Relaxed structures: Mn6Zn2CSe

In Mn6Zn2CSe, every Mn atom was replaced by V, Fe or Co. Each began in the structure of Mn6Zn2CSe, and the atoms and the lattice relaxed within its symmetry.

V6Zn2CSe (P4/mmm), held on the lattice of Mn6Zn2CSe, spin-polarized, relaxed in PBEsol (VASP):
{"group": "P4/mmm", "cell": {"a": 4.125, "c": 7.963}, "sites": [["C", "1d", 0.5, 0.5, 0.5], ["Se", "1c", 0.5, 0.5, 0], ["V", "2e", 0, 0.5, 0.5], ["V", "2f", 0, 0.5, 0], ["V", "2h", 0.5, 0.5, 0.2761], ["Zn", "2g", 0, 0, 0.255]]}
